Trigonal Ba3MnGe5O14 from first principles

The starting structure is that of Ba3FeGe5O14 (P321), with Fe replaced by Mn.

Method
VASP relaxed the atoms and the lattice in PBE+U, with PBE PAW potentials (O, Mn_pv, Ge_d, Ba_sv_GW), a 520 eV cutoff, Gaussian smearing of 0.05 eV, U = 3.9 eV on Mn d and 3×3×4 k-points along the computed cell's own vectors. r2SCAN was run once at that geometry, with no U, from the same starting spins. The spins are collinear and spin–orbit coupling is left out, so no moment has an orbital part. An atom's moment is the part within a sphere round it, so the atoms' moments needn't add up to the cell's. In a test, such moments on V to Ni lay typically 0.2 to 0.4 μB from measured ordered moments.

Computing times, on virtual CPUs of a shared server
Method | k-points | Work | Runs | Total CPU time
PBE+U (VASP) | 3×3×4 | 1 cell of 23 atoms, relaxed | 2 | 52 min
r2SCAN (VASP) | 3×3×4 | 1 cell of 23 atoms, fixed geometry | 1 | 56 min
A total includes any relaxation, mostly from another method's geometry, and further runs for band edges, spin states, other properties or references, whose cells and meshes can differ.

The PBE+U formation energy is against the pure elements, each relaxed by the same method but with no U on Mn. It includes the fitted corrections of Wang et al. (2021) that the Materials Project uses: −0.687 eV for each O and −1.668 eV for each Mn. In a test on known compounds, such values lay typically 0.05 eV per atom from measured enthalpies, and over 0.18 in one case of ten. It doesn't show whether the crystal is stable against other compounds.

Structure
The crystal is trigonal, P321 (No. 150), with a = 8.636 Å, c = 5.428 Å. These and the sites are of the conventional cell, and the computed one has 23 atoms.

Element | Site | Position | Spin moment in PBE+U (μB) | Spin moment in r2SCAN (μB)
O | 6g | 0.1578, 0.4691, 0.3463 | 0.00 | 0.00
O | 6g | 0.2316, 0.1170, 0.2548 | 0.01 | 0.02
O | 2d | 2/3, 1/3, 0.1885 | 0.00 | 0.00
Mn | 1a | 0, 0, 0 | 4.62 | 4.54
Ge | 2d | 1/3, 2/3, 0.4944 | 0.00 | 0.00
Ge | 3f | 0, 0.2527, 1/2 | 0.01 | 0.02
Ba | 3e | 0, 0.5877, 0 | 0.00 | 0.00

Results
Net spin moment of the 23-atom cell: PBE+U gives 5.00 μB, r2SCAN gives 4.99 μB
Formation energy: PBE+U gives −2.522 eV/atom
Volume: PBE+U gives 15.24 Å³ per atom

In PBE+U the state given has parallel spins, and a gap at the computed k-points. Its spins started with sizes of 5 μB on Mn. The crystal was relaxed from a start with parallel spins. No other order was tried, so the true one is left open. The relaxation kept the symmetry of the atoms and their starting spins. Any distortions of under 0.02 Å were then averaged out.